Relaxed structures: PbCd5Se6

In PbCd5Se6, every Cd atom was replaced by Mg, Zn or Hg. Each began in the structure of PbCd5Se6, and the atoms and the lattice relaxed within its symmetry.

PbHg5Se6 (P3m1), held on the lattice of PbCd5Se6, relaxed in PBE (VASP):
{"group": "P3m1", "cell": {"a": 4.41, "c": 22.381}, "sites": [["Hg", "1b", "1/3", "2/3", 0.6733], ["Hg", "1b", "1/3", "2/3", 0.9928], ["Hg", "1c", "2/3", "1/3", 0.1522], ["Hg", "1c", "2/3", "1/3", 0.5141], ["Hg", "1c", "2/3", "1/3", 0.8331], ["Pb", "1b", "1/3", "2/3", 0.336], ["Se", "1b", "1/3", "2/3", 0.115], ["Se", "1b", "1/3", "2/3", 0.475], ["Se", "1b", "1/3", "2/3", 0.7951], ["Se", "1c", "2/3", "1/3", 0.2743], ["Se", "1c", "2/3", "1/3", 0.6356], ["Se", "1c", "2/3", "1/3", 0.9551]]}
